Relaxed structures from a DFT study of As on Mg's site in MgO (Fm-3m)

They can include metastable forms and reference structures, such as a clean host or a free molecule. Learned potentials proposed many of the starting structures, and made any amorphous part.

A periodic cell (AsMg38O39, charge +3), relaxed in r2SCAN:
78
Lattice="-6.306 4.204 6.306 -6.306 -6.306 4.204 6.306 4.204 6.306" pbc="T T T"
O 0.001 -0.001 1.865
O -2.089 -2.09 2.082
Mg -2.145 -0.002 2.14
Mg -4.159 -4.162 4.2
O -4.224 -2.11 4.2
Mg -2.106 -2.1 4.192
Mg -4.198 0.005 4.201
O -2.081 -0.001 4.192
O -4.216 2.115 4.213
Mg -2.101 2.101 4.201
O 0.001 2.073 4.192
Mg 2.103 2.102 4.201
Mg 0.001 0.005 4.289
Mg -6.305 -4.171 6.343
O -4.215 -4.221 6.288
O -6.305 -2.134 6.278
Mg -4.199 -2.111 6.299
O -2.08 -2.103 6.308
Mg -6.305 -0.089 6.309
O -4.224 0.005 6.3
Mg -2.106 -0.004 6.308
O 0.001 -0.025 6.333
Mg -4.158 2.057 6.302
O -2.11 2.118 6.305
Mg 0.001 2.101 6.307
O 2.112 2.118 6.305
O -6.306 2.337 6.299
As -6.304 4.202 6.311
O -8.415 -2.107 8.422
Mg -6.304 -2.108 8.404
O -4.194 -2.106 8.422
Mg -2.148 -2.105 8.358
Mg -8.408 -0.003 8.403
O -6.306 0.008 8.376
Mg -4.204 -0.002 8.403
O -2.089 -0.016 8.419
Mg 0.001 0.042 8.367
Mg -6.305 2.06 8.438
O -4.214 2.115 8.389
Mg -2.1 2.102 8.403
O 0.001 2.093 8.431
Mg 2.103 2.1 8.403
Mg -4.159 4.203 8.445
O -2.111 4.206 8.385
Mg 0.001 4.207 8.404
O 2.113 4.205 8.385
O -10.744 -2.104 10.502
Mg -8.32 -2.104 10.506
O -6.305 -2.103 10.506
Mg -4.29 -2.104 10.505
O -1.864 -2.105 10.502
O 0.001 -0.24 10.502
O -8.416 -0.019 10.502
Mg -6.304 -0.001 10.5
O -4.193 -0.02 10.501
Mg -2.145 0.042 10.506
O -6.306 2.124 10.475
Mg -4.199 2.102 10.498
O -2.081 2.094 10.506
Mg 0.001 2.186 10.499
O -4.223 4.202 10.498
Mg -2.105 4.21 10.508
O 0.001 4.23 10.53
O -2.088 6.32 10.52
Mg 0.001 6.265 10.461
Mg -6.305 2.094 12.52
Mg -8.408 -0.002 12.606
O -6.305 0.026 12.616
Mg -4.202 -0.003 12.605
O -2.089 -0.017 12.594
O -4.224 2.101 12.614
Mg -2.106 2.092 12.606
Mg -4.198 4.2 12.615
O -2.08 4.208 12.607
Mg -2.147 6.259 12.608
Mg -4.155 2.099 14.664
O -4.216 4.186 14.725
O -6.304 2.097 14.953

A periodic cell (AsMg38O39, charge +1), relaxed in r2SCAN:
78
Lattice="-6.306 4.204 6.306 -6.306 -6.306 4.204 6.306 4.204 6.306" pbc="T T T"
O -2.095 -2.097 2.09
Mg -2.135 -0.002 2.13
O 0 0.001 2.127
Mg -4.169 -4.176 4.199
O -4.204 -2.101 4.197
Mg -2.101 -2.099 4.199
Mg -4.204 -0.002 4.205
O -2.1 0.002 4.202
Mg 0.002 0.002 4.234
O -4.209 2.107 4.207
Mg -2.099 2.102 4.203
O 0.001 2.098 4.201
Mg 2.101 2.103 4.202
Mg -6.305 -4.172 6.331
O -4.21 -4.213 6.294
O -6.305 -2.106 6.297
Mg -4.203 -2.104 6.297
O -2.101 -2.106 6.296
Mg -6.305 -0.035 6.307
O -4.203 -0.006 6.304
Mg -2.101 -0.006 6.301
O 0.001 -0.005 6.302
O -6.305 2.062 6.306
Mg -4.172 2.07 6.303
O -2.096 2.098 6.303
Mg 0.001 2.101 6.3
O 2.1 2.099 6.304
O -4.164 4.203 6.304
Mg -2.064 4.202 6.302
Mg 2.066 4.202 6.302
O -8.402 -2.107 8.403
Mg -6.305 -2.102 8.404
O -4.206 -2.105 8.403
Mg -2.132 -2.105 8.371
Mg -8.406 -0.006 8.405
O -6.307 -0.005 8.405
Mg -4.207 -0.004 8.404
O -2.097 -0.01 8.411
Mg 0 0.026 8.371
Mg -6.304 2.069 8.434
O -4.208 2.108 8.396
Mg -2.098 2.102 8.402
O 0.002 2.101 8.404
Mg 2.101 2.101 8.403
Mg -4.168 4.203 8.434
O -2.096 4.205 8.406
Mg 0.001 4.2 8.403
O 2.099 4.203 8.405
O -6.305 -2.104 10.505
O -2.134 -2.103 10.507
As -0.002 -2.1 10.51
O -8.401 0 10.503
Mg -6.304 -0.003 10.508
O -4.206 -0.001 10.502
Mg -2.134 0.031 10.505
O 0 0.03 10.505
O -6.306 2.105 10.502
Mg -4.205 2.106 10.505
O -2.102 2.105 10.502
Mg 0 2.134 10.5
O -4.203 4.207 10.509
Mg -2.1 4.203 10.51
O 0.002 4.204 10.509
O -2.094 6.312 10.514
Mg 0.001 6.274 10.478
Mg -8.404 -0.002 12.605
O -6.305 -0.002 12.605
Mg -4.206 -0.003 12.605
O -2.095 -0.01 12.6
Mg -6.305 2.095 12.572
O -4.203 2.097 12.603
Mg -2.102 2.1 12.604
Mg -4.203 4.197 12.608
O -2.102 4.197 12.611
Mg -2.132 6.272 12.609
O -6.305 2.1 14.67
Mg -4.172 2.099 14.68
O -4.21 4.194 14.717

A periodic cell (AsMg38O39, charge -3), relaxed in r2SCAN:
78
Lattice="-6.306 4.204 6.306 -6.306 -6.306 4.204 6.306 4.204 6.306" pbc="T T T"
As -0.508 0.002 0.702
O -2.209 -2.206 2.175
Mg -2.302 0.008 2.229
O 0.452 -0.051 2.493
Mg -4.285 -4.276 4.183
Mg -2.116 -2.125 4.194
O -4.179 -2.04 4.197
Mg -4.238 0.025 4.245
O -2.105 0.015 4.225
O -4.209 2.103 4.199
Mg -2.114 2.134 4.208
O -0.006 2.116 4.214
Mg 2.124 2.089 4.19
Mg 0.041 0.01 4.301
Mg -6.32 -4.253 6.241
O -6.221 1.726 6.201
O -4.16 -4.192 6.271
O -6.323 -2.119 6.29
Mg -4.205 -2.131 6.262
O -2.098 -2.11 6.258
Mg -6.299 -0.121 6.328
O -4.155 -0.06 6.3
Mg -2.105 0.005 6.3
O 0.004 0.011 6.299
Mg -4.266 2.149 6.304
O -2.068 2.085 6.282
Mg 0.008 2.093 6.297
O 2.08 2.091 6.309
O -4.284 -2.12 8.306
Mg -2.059 -2.108 8.313
Mg -6.307 2.139 8.347
O 0 2.165 8.323
Mg -4.053 4.2 8.334
O -8.378 -2.092 8.39
Mg -6.312 -2.121 8.365
Mg 0 -0.063 8.431
Mg -8.417 -0.019 8.415
O -6.3 -0.026 8.427
Mg -4.18 -0.018 8.393
O -2.083 0.01 8.356
O -4.141 2.06 8.381
Mg -2.071 2.077 8.392
Mg 2.066 2.068 8.412
O -2.047 4.204 8.408
Mg -0.002 4.222 8.393
O 2.044 4.222 8.407
O -2.441 -2.076 10.173
O 0.069 0.362 10.356
O -10.261 -2.114 10.485
Mg -8.338 -2.103 10.477
O -6.307 -2.093 10.479
Mg -4.294 -2.101 10.451
Mg -2.008 -0.067 10.519
O -8.375 -0.003 10.514
Mg -6.299 0.023 10.48
O -4.234 0.03 10.495
O -6.311 2.085 10.522
Mg -4.186 2.131 10.472
O -2.114 2.129 10.49
Mg -0.003 2.205 10.462
Mg -2.076 4.225 10.543
O -0.001 4.181 10.452
O -2.082 6.295 10.466
O -4.091 4.22 10.615
Mg 0.001 6.349 10.563
Mg -8.384 0 12.585
O -6.302 -0.017 12.575
Mg -4.233 0.044 12.595
Mg -6.287 2.094 12.56
O -4.212 2.117 12.588
Mg -2.134 2.102 12.599
Mg -4.165 4.206 12.632
O -2.094 4.17 12.638
Mg -1.998 6.394 12.647
O -2.215 0.097 12.685
O -6.306 2.087 14.505
O -4.212 4.171 14.698
Mg -4.271 2.094 14.771

A periodic cell (AsMg38O39, charge -2, atomic moments summing to 0.7 μB), relaxed in r2SCAN:
78
Lattice="-6.306 4.204 6.306 -6.306 -6.306 4.204 6.306 4.204 6.306" pbc="T T T"
As -0.468 0.078 0.544
O -2.131 -2.115 2.117
Mg -2.244 0.048 2.196
O 0.356 -0.1 2.408
Mg -4.232 -4.251 4.189
O -4.172 -2.059 4.185
Mg -2.1 -2.104 4.187
Mg -4.225 0.02 4.233
O -2.099 0.018 4.21
O -4.219 2.106 4.217
Mg -2.117 2.134 4.221
O -0.003 2.108 4.201
Mg 2.119 2.095 4.188
Mg 0.044 0.004 4.276
Mg -6.33 -4.214 6.276
O -4.178 -4.201 6.282
O -6.321 -2.113 6.292
Mg -4.203 -2.125 6.266
O -2.105 -2.108 6.257
Mg -6.297 -0.101 6.316
O -4.167 -0.043 6.296
Mg -2.102 0.004 6.298
O 0.005 0.009 6.29
O -6.27 1.785 6.278
Mg -4.256 2.146 6.312
O -2.073 2.084 6.291
Mg 0.005 2.087 6.3
O 2.081 2.08 6.303
O -3.981 4.202 6.303
O -4.269 -2.116 8.319
Mg -2.068 -2.112 8.312
O -8.384 -2.09 8.397
Mg -6.311 -2.116 8.374
Mg 0.007 -0.051 8.423
Mg -8.404 -0.006 8.408
O -6.299 -0.029 8.43
Mg -4.184 -0.022 8.389
O -2.086 0 8.379
Mg -6.279 2.092 8.367
O -4.146 2.056 8.392
Mg -2.074 2.079 8.392
O 0.007 2.14 8.352
Mg 2.087 2.088 8.402
Mg -4.077 4.194 8.368
O -2.051 4.199 8.413
Mg 0.002 4.217 8.405
O 2.068 4.22 8.406
O -2.413 -2.144 10.207
O 0.072 0.289 10.406
Mg -8.347 -2.102 10.487
O -6.307 -2.103 10.489
Mg -4.291 -2.108 10.46
O -8.379 0.016 10.501
Mg -6.298 0.012 10.491
O -4.218 0.014 10.5
Mg -2.08 -0.02 10.521
O -6.301 2.082 10.516
Mg -4.188 2.118 10.482
O -2.109 2.115 10.497
Mg 0.004 2.179 10.472
Mg -2.079 4.211 10.526
O 0.006 4.186 10.479
O -2.085 6.285 10.468
O -4.119 4.213 10.573
Mg -0.003 6.356 10.575
Mg -8.384 -0.003 12.587
O -6.302 -0.02 12.58
Mg -4.238 0.039 12.613
Mg -6.291 2.093 12.56
O -4.209 2.114 12.588
Mg -2.134 2.107 12.611
Mg -4.182 4.196 12.622
O -2.106 4.178 12.627
Mg -2.059 6.323 12.601
O -2.201 0.084 12.686
O -6.309 2.099 14.508
O -4.193 4.195 14.702
Mg -4.267 2.103 14.777

A periodic cell (AsMg38O39, atomic moments summing to 0.7 μB), relaxed in r2SCAN:
78
Lattice="-6.306 4.204 6.306 -6.306 -6.306 4.204 6.306 4.204 6.306" pbc="T T T"
O -2.105 -2.096 2.082
Mg -2.155 -0.003 2.071
O -0.001 -0.003 2.151
Mg -4.156 -4.23 4.195
O -4.202 -2.11 4.194
Mg -2.105 -2.093 4.19
Mg -4.206 0 4.207
O -2.109 -0.003 4.19
Mg -0.003 -0.001 4.217
O -4.206 2.108 4.204
Mg -2.096 2.094 4.194
O -0.002 2.093 4.19
Mg 2.092 2.094 4.194
Mg -6.308 -4.192 6.311
O -4.206 -4.218 6.288
O -6.309 -2.109 6.281
Mg -4.205 -2.109 6.286
O -2.11 -2.106 6.3
Mg -6.309 -0.026 6.3
O -4.201 0 6.298
Mg -2.105 -0.016 6.3
O -0.002 -0.021 6.298
O -6.306 2.037 6.3
Mg -4.157 2.119 6.298
O -2.061 2.064 6.299
Mg -0.003 2.071 6.297
O 2.057 2.066 6.3
O -3.896 4.198 6.297
O -8.368 -2.109 8.366
Mg -6.309 -2.106 8.372
O -4.249 -2.108 8.366
Mg -2.153 -2.106 8.42
Mg -8.402 -0.004 8.394
O -6.309 0 8.395
Mg -4.215 -0.003 8.394
O -2.106 -0.012 8.409
Mg -0.002 0.007 8.384
Mg -6.308 2.084 8.413
O -4.205 2.107 8.39
Mg -2.096 2.097 8.403
O -0.003 2.093 8.404
Mg 2.091 2.097 8.404
Mg -4.155 4.201 8.378
O -2.062 4.204 8.432
Mg -0.003 4.2 8.427
O 2.057 4.203 8.432
Mg -8.293 -2.106 10.501
O -6.308 -2.106 10.501
Mg -4.325 -2.106 10.501
O -2.413 -2.104 10.5
As -0.001 -2.102 10.507
O -8.368 0.03 10.498
Mg -6.309 0.023 10.501
O -4.249 0.029 10.498
Mg -2.154 -0.024 10.501
O -0.005 0.056 10.501
O -6.309 2.116 10.498
Mg -4.206 2.11 10.497
O -2.11 2.095 10.5
Mg -0.002 2.12 10.499
O -4.202 4.201 10.496
Mg -2.105 4.205 10.513
O -0.002 4.203 10.518
O -2.105 6.313 10.511
Mg -0.002 6.29 10.491
Mg -8.402 0.001 12.604
O -6.309 0.001 12.607
Mg -4.215 0.001 12.605
O -2.105 -0.014 12.594
Mg -6.309 2.096 12.58
O -4.201 2.098 12.607
Mg -2.106 2.095 12.592
Mg -4.206 4.189 12.607
O -2.11 4.204 12.605
Mg -2.153 6.324 12.604
O -6.309 2.099 14.643
Mg -4.158 2.097 14.727
O -4.205 4.192 14.715

A periodic cell (AsMg38O39, charge +2, atomic moments summing to 0.9 μB), relaxed in r2SCAN:
78
Lattice="-6.306 4.204 6.306 -6.306 -6.306 4.204 6.306 4.204 6.306" pbc="T T T"
O 0.001 -0.003 2.02
O -2.091 -2.094 2.087
Mg -2.142 -0.002 2.137
Mg -4.161 -4.167 4.199
O -4.215 -2.106 4.199
Mg -2.104 -2.101 4.197
Mg -4.201 0 4.202
O -2.09 -0.001 4.198
O -4.212 2.111 4.209
Mg -2.101 2.1 4.202
O 0.001 2.086 4.198
Mg 2.102 2.1 4.202
Mg 0.001 0.002 4.253
Mg -6.305 -4.172 6.341
O -4.212 -4.216 6.292
O -6.305 -2.121 6.289
Mg -4.201 -2.106 6.299
O -2.09 -2.104 6.303
Mg -6.305 -0.056 6.306
O -4.214 0 6.302
Mg -2.103 -0.004 6.304
O 0.001 -0.015 6.317
Mg -4.162 2.061 6.302
O -2.102 2.109 6.305
Mg 0.001 2.101 6.303
O 2.104 2.109 6.305
O -6.305 2.176 6.301
O 0.001 4.202 6.302
O -8.408 -2.107 8.413
Mg -6.305 -2.105 8.405
O -4.202 -2.107 8.413
Mg -2.142 -2.104 8.364
Mg -8.407 -0.004 8.403
O -6.305 0 8.389
Mg -4.204 -0.004 8.403
O -2.092 -0.012 8.414
Mg 0.001 0.038 8.369
Mg -6.305 2.06 8.438
O -4.212 2.11 8.393
Mg -2.1 2.102 8.404
O 0.001 2.099 8.419
Mg 2.103 2.102 8.404
Mg -4.162 4.202 8.443
O -2.102 4.205 8.395
Mg 0.001 4.204 8.403
O 2.104 4.206 8.394
O -10.585 -2.104 10.505
Mg -8.354 -2.104 10.506
Mg -4.256 -2.104 10.506
O -2.025 -2.104 10.505
O 0.001 -0.078 10.505
O -8.408 -0.011 10.502
Mg -6.305 -0.003 10.504
O -4.201 -0.011 10.502
Mg -2.142 0.037 10.505
O -6.305 2.113 10.489
Mg -4.201 2.103 10.503
O -2.09 2.098 10.505
Mg 0.001 2.154 10.502
O -4.214 4.202 10.504
Mg -2.103 4.204 10.508
O 0.001 4.219 10.518
O -2.092 6.315 10.515
Mg 0.001 6.27 10.466
Mg -8.406 -0.002 12.606
O -6.305 0.013 12.609
Mg -4.204 -0.001 12.606
O -2.092 -0.013 12.598
Mg -6.305 2.096 12.553
O -4.214 2.1 12.609
Mg -2.103 2.098 12.605
Mg -4.2 4.2 12.61
O -2.089 4.204 12.608
Mg -2.142 6.265 12.608
Mg -4.162 2.1 14.67
O -4.212 4.192 14.72
O -6.305 2.101 14.786
As -6.305 2.1 16.811

A periodic cell (AsMg38O39, charge +1), relaxed in r2SCAN:
78
Lattice="-6.306 4.204 6.306 -6.306 -6.306 4.204 6.306 4.204 6.306" pbc="T T T"
O -2.076 -2.098 2.076
Mg -2.117 -0.002 2.097
O 0.035 -0.001 2.133
Mg -4.145 -4.154 4.185
O -4.186 -2.107 4.184
Mg -2.079 -2.095 4.184
Mg -4.186 -0.01 4.187
O -2.083 -0.003 4.189
Mg 0.017 -0.002 4.222
O -4.192 2.104 4.193
Mg -2.085 2.091 4.19
O 0.015 2.096 4.194
Mg 2.119 2.101 4.195
Mg -6.285 -4.182 6.329
O -4.189 -4.216 6.281
O -6.291 -2.114 6.282
Mg -4.184 -2.108 6.291
O -2.083 -2.111 6.289
Mg -6.29 -0.043 6.293
O -4.184 -0.019 6.291
Mg -2.087 -0.013 6.291
O 0.016 -0.011 6.29
O -6.273 2.026 6.29
Mg -4.16 2.047 6.291
O -2.087 2.101 6.293
Mg 0.018 2.095 6.287
O 2.108 2.089 6.291
O -8.395 -2.114 8.396
Mg -6.29 -2.109 8.392
O -4.201 -2.11 8.384
Mg -2.122 -2.105 8.38
Mg -8.389 -0.007 8.387
O -6.294 -0.017 8.394
Mg -4.193 -0.01 8.394
O -2.076 -0.013 8.399
Mg 0.022 0.024 8.353
Mg -6.288 2.063 8.417
O -4.193 2.105 8.386
Mg -2.085 2.094 8.393
O 0.016 2.094 8.392
Mg 2.119 2.106 8.383
Mg -4.154 4.201 8.442
O -2.088 4.198 8.387
Mg 0.016 4.195 8.393
O 2.105 4.201 8.399
As -12.54 -2.086 10.488
O -10.511 -2.101 10.493
Mg -8.347 -2.109 10.494
O -6.293 -2.11 10.495
Mg -4.23 -2.108 10.494
O -2.191 -2.102 10.492
O -8.394 -0.01 10.491
Mg -6.292 -0.005 10.494
O -4.204 0.002 10.49
Mg -2.131 0.005 10.491
O 0.039 0.007 10.491
O -6.293 2.1 10.493
Mg -4.19 2.097 10.495
O -2.082 2.091 10.489
Mg 0.015 2.13 10.486
O -4.183 4.201 10.5
Mg -2.083 4.199 10.501
O 0.014 4.196 10.493
O -2.076 6.31 10.502
Mg 0.018 6.266 10.47
Mg -8.388 -0.005 12.598
O -6.293 -0.007 12.594
Mg -4.193 -0.012 12.59
O -2.076 -0.013 12.586
Mg -6.292 2.088 12.563
O -4.186 2.093 12.588
Mg -2.084 2.091 12.584
Mg -4.182 4.199 12.591
O -2.085 4.19 12.598
Mg -2.109 6.287 12.595
Mg -4.152 2.097 14.643
O -6.269 2.1 14.665
O -4.187 4.194 14.704

A periodic cell (AsMg38O39, charge -1), relaxed in r2SCAN:
78
Lattice="-6.306 4.204 6.306 -6.306 -6.306 4.204 6.306 4.204 6.306" pbc="T T T"
As -0.01 0.019 0.035
Mg -2.15 0 2.017
O -2.114 -2.093 2.085
O 0 -0.001 2.211
Mg -4.172 -4.285 4.198
O -4.203 -2.107 4.196
Mg -2.114 -2.085 4.191
Mg -4.206 0.007 4.216
O -2.119 -0.001 4.195
Mg -0.007 0 4.225
O -4.208 2.111 4.207
Mg -2.102 2.092 4.198
O -0.008 2.098 4.196
Mg 2.086 2.092 4.199
Mg -6.313 -4.2 6.305
O -4.208 -4.219 6.29
O -6.315 -2.104 6.277
Mg -4.208 -2.112 6.281
O -2.119 -2.106 6.304
Mg -6.313 -0.019 6.303
O -4.202 0.003 6.302
Mg -2.114 -0.021 6.308
O -0.008 -0.028 6.304
O -6.31 2.003 6.306
O -2.042 2.041 6.306
Mg -0.007 2.047 6.306
O 2.03 2.044 6.308
Mg -4.169 2.169 6.301
O -3.75 4.189 6.29
Mg -1.922 4.2 6.299
Mg 1.908 4.2 6.3
O -8.349 -2.109 8.344
O -4.279 -2.109 8.343
Mg -4.168 4.201 8.328
Mg -6.313 -2.106 8.351
Mg -8.408 -0.002 8.396
O -6.314 0.003 8.401
Mg -4.22 -0.002 8.396
O -2.116 -0.01 8.412
Mg -0.009 -0.008 8.406
Mg -6.313 2.1 8.404
O -4.207 2.108 8.393
Mg -2.102 2.099 8.41
O -0.009 2.096 8.408
Mg 2.084 2.098 8.412
Mg -2.153 -2.105 8.469
O -2.046 4.207 8.457
Mg -0.007 4.207 8.455
O 2.033 4.207 8.454
O -6.315 -2.104 10.506
O -2.576 -2.107 10.484
Mg -2.153 -0.075 10.502
Mg -6.314 0.049 10.503
O -8.353 0.052 10.5
O -4.276 0.053 10.501
O -0.014 0.108 10.507
O -6.314 2.124 10.505
Mg -4.208 2.118 10.497
O -2.12 2.097 10.503
Mg -0.008 2.124 10.504
O -4.201 4.203 10.503
Mg -2.114 4.21 10.523
O -0.007 4.207 10.529
O -2.115 6.313 10.514
Mg -0.008 6.312 10.515
Mg -8.407 0.005 12.607
O -6.314 0.002 12.613
Mg -4.221 0.006 12.608
O -2.114 -0.014 12.596
Mg -6.314 2.098 12.592
O -4.203 2.098 12.613
Mg -2.114 2.094 12.588
Mg -4.207 4.184 12.616
O -2.118 4.207 12.61
Mg -2.15 6.376 12.608
O -6.321 2.101 14.617
O -4.208 4.193 14.722
Mg -4.172 2.098 14.782

A periodic cell (AsMg38O39, charge -1), relaxed in r2SCAN:
78
Lattice="-6.306 4.204 6.306 -6.306 -6.306 4.204 6.306 4.204 6.306" pbc="T T T"
O -2.142 -2.138 2.084
Mg -2.175 -0.01 2.065
O -0.202 -0.143 2.303
Mg -4.149 -4.16 4.224
O -4.208 -2.106 4.188
Mg -2.1 -2.086 4.175
Mg -4.217 -0.006 4.192
O -2.143 0.001 4.214
Mg -0.021 -0.001 4.241
O -4.21 2.069 4.155
Mg -2.116 2.095 4.183
O 0.004 2.11 4.183
Mg 2.131 2.136 4.225
As -5.935 -5.969 4.561
O -3.959 4.049 6.103
Mg -6.269 -4.153 6.338
O -6.293 -2.106 6.278
Mg -4.164 -2.082 6.312
O -2.091 -2.09 6.272
Mg -6.308 -0.051 6.297
O -4.193 -0.024 6.298
Mg -2.106 -0.014 6.293
O 0.01 0.011 6.266
O -6.282 1.909 6.316
Mg -4.209 2.056 6.273
O -2.063 2.069 6.287
Mg 0.005 2.089 6.285
O 2.084 2.085 6.292
O -4.109 -4.117 6.379
O -8.367 -2.111 8.345
Mg -6.302 -2.099 8.385
O -4.223 -2.084 8.396
Mg -8.418 -0.016 8.378
O -6.31 -0.027 8.416
Mg -4.21 -0.005 8.393
O -2.129 0.004 8.374
Mg -0.013 -0.025 8.35
Mg -6.329 2.058 8.379
O -4.211 2.138 8.38
Mg -2.099 2.096 8.383
O -0.004 2.124 8.361
Mg 2.086 2.086 8.38
O -2.091 4.217 8.397
Mg -0.005 4.218 8.404
O 2.064 4.195 8.407
Mg -4.129 4.265 8.441
Mg -2.035 -2.086 8.461
O -0.139 0.203 10.365
Mg -8.337 -2.12 10.47
O -6.309 -2.107 10.489
Mg -4.261 -2.104 10.492
O -2.311 -2.084 10.514
O -8.401 0.001 10.493
Mg -6.312 0.005 10.493
O -4.237 0.027 10.488
Mg -2.149 -0.018 10.48
O -6.31 2.084 10.506
Mg -4.212 2.115 10.478
O -2.129 2.132 10.478
Mg -0.017 2.158 10.463
O -4.2 4.224 10.49
Mg -2.084 4.224 10.519
O -0.003 4.193 10.488
O -2.073 6.32 10.527
Mg 0.012 6.369 10.562
Mg -6.304 2.094 12.549
Mg -8.365 0.035 12.623
O -6.304 -0.016 12.577
Mg -4.22 -0.004 12.587
O -2.095 0.001 12.588
O -4.186 2.1 12.561
Mg -2.105 2.091 12.573
Mg -4.191 4.207 12.592
O -2.116 4.182 12.595
Mg -2.039 6.366 12.613
O -6.286 2.119 14.498
Mg -4.219 2.084 14.64
O -4.208 4.194 14.71

A periodic cell (AsMg38O39, charge -2, atomic moments summing to 0.7 μB), relaxed in r2SCAN:
78
Lattice="-6.306 4.204 6.306 -6.306 -6.306 4.204 6.306 4.204 6.306" pbc="T T T"
O -2.083 -2.104 2.083
Mg -2.067 0.021 2.219
O 0.011 0.008 2.338
Mg -4.26 -4.254 4.177
O -4.16 -2.071 4.186
Mg -2.096 -2.111 4.181
Mg -4.204 0.016 4.225
O -2.103 0.004 4.242
O -4.167 2.089 4.2
Mg -2.076 2.116 4.213
O 0.017 2.124 4.234
Mg 2.088 2.067 4.176
Mg 0.022 0.009 4.26
Mg -6.308 -4.255 6.226
O -4.213 -4.215 6.271
O -6.289 -2.09 6.321
Mg -4.208 -2.131 6.258
O -2.095 -2.132 6.251
Mg -6.28 -0.089 6.318
O -4.15 -0.065 6.307
Mg -2.091 -0.007 6.301
O 0.012 0.007 6.292
O -6.162 1.794 6.329
Mg -4.202 2.133 6.294
O -2.072 2.082 6.295
Mg 0.013 2.086 6.312
O 2.117 2.095 6.295
Mg -2.161 -2.164 8.242
Mg -6.291 2.156 8.342
Mg -4.266 4.199 8.328
O -8.373 -2.093 8.395
Mg -6.297 -2.12 8.392
O -4.199 -2.125 8.395
Mg -8.387 0.002 8.407
O -6.296 -0.039 8.428
Mg -4.203 0.002 8.394
O -2.11 -0.001 8.376
O -4.184 2.107 8.395
Mg -2.087 2.104 8.381
O 0.011 2.123 8.364
Mg 2.116 2.116 8.405
O -2.081 4.181 8.383
Mg -0.001 4.213 8.415
Mg 0.015 -0.057 8.456
O 2.036 4.205 8.482
As -0.674 -2.223 10.168
O -2.17 6.206 10.389
O -10.325 -2.109 10.486
Mg -8.366 -2.105 10.5
O -6.305 -2.107 10.5
Mg -4.291 -2.089 10.528
O -8.385 0.01 10.491
Mg -6.301 0.013 10.485
O -4.247 0.051 10.485
Mg -2.074 0.063 10.516
O 0.037 0.307 10.511
O -6.306 2.091 10.501
Mg -4.197 2.116 10.477
O -2.109 2.131 10.479
Mg 0.02 2.191 10.475
O -4.195 4.194 10.525
Mg -2.122 4.187 10.474
O -0.012 4.196 10.497
Mg -0.007 6.323 10.53
O -2.457 -1.858 10.873
Mg -6.259 2.073 12.516
O -4.136 2.095 12.543
Mg -8.412 -0.046 12.559
O -6.305 -0.029 12.572
Mg -4.183 -0.004 12.604
Mg -2.084 2.099 12.601
Mg -4.194 4.177 12.619
O -2.103 4.177 12.606
Mg -2.087 6.232 12.56
O -2.075 0.056 12.67
O -6.078 2.093 14.405
Mg -4.153 2.092 14.73
O -4.171 4.219 14.703

A periodic cell (AsMg38O39, charge -3), relaxed in r2SCAN:
78
Lattice="-6.306 4.204 6.306 -6.306 -6.306 4.204 6.306 4.204 6.306" pbc="T T T"
Mg -2.058 -0.024 2.017
O -2.218 -2.172 2.204
O -0.063 0.253 2.41
O -4.125 2.123 4.115
Mg -4.244 -4.261 4.188
O -4.215 -2.111 4.22
Mg -2.152 -2.092 4.219
Mg -4.228 0.025 4.215
O -2.135 -0.003 4.238
Mg -2.083 2.097 4.175
Mg 2.094 2.09 4.182
Mg -0.008 0.051 4.276
O 0.004 2.165 4.276
O -6.069 1.623 5.803
Mg -6.313 -4.175 6.245
O -4.199 -4.204 6.288
O -6.302 -2.118 6.306
Mg -4.174 -2.127 6.305
O -2.107 -2.126 6.283
Mg -6.296 -0.134 6.29
O -4.14 -0.077 6.329
Mg -2.099 -0.029 6.32
O 0.003 0.01 6.283
Mg -4.178 2.123 6.297
O -2.07 2.07 6.305
Mg 0 2.069 6.316
O 2.076 2.075 6.309
O 0.001 4.204 6.309
As -6.33 3.37 6.655
Mg -4.327 4.156 8.258
O -8.343 -2.094 8.355
Mg -6.301 -2.116 8.389
O -4.248 -2.117 8.374
Mg -8.433 -0.017 8.423
O -6.304 -0.021 8.414
Mg -4.168 -0.026 8.415
O -2.072 -0.016 8.403
Mg -2.081 2.094 8.413
O 0.002 2.078 8.36
Mg 2.077 2.092 8.428
O -2.067 4.196 8.411
Mg 0.001 4.176 8.411
O 2.063 4.195 8.425
Mg -2.015 -2.115 8.518
Mg 0.008 -0.089 8.454
O -4.103 2.028 8.477
Mg -6.318 2.015 8.584
O -10.143 -2 10.426
O -0.01 4.071 10.399
Mg 0.009 6.378 10.354
Mg -8.294 -2.101 10.5
Mg -4.319 -2.096 10.504
O -2.474 -1.953 10.489
O -8.339 0.039 10.514
Mg -6.306 0.008 10.521
Mg -2.06 -0.032 10.505
O -4.28 0.054 10.508
O 0.003 0.148 10.493
O -6.307 2.118 10.542
Mg -4.162 2.118 10.506
O -2.095 2.105 10.516
Mg 0.004 2.096 10.474
O -4.183 4.206 10.527
Mg -2.086 4.213 10.493
O -2.12 6.307 10.483
Mg -6.301 2.111 12.535
Mg -8.432 -0.018 12.586
O -6.302 -0.031 12.561
Mg -4.17 -0.003 12.576
O -2.109 0.034 12.589
O -4.176 2.112 12.57
Mg -2.113 2.096 12.602
Mg -4.198 4.191 12.616
O -2.105 4.199 12.618
Mg -2.136 6.345 12.639
O -6.284 2.115 14.434
O -4.217 4.192 14.695
Mg -4.246 2.09 14.768
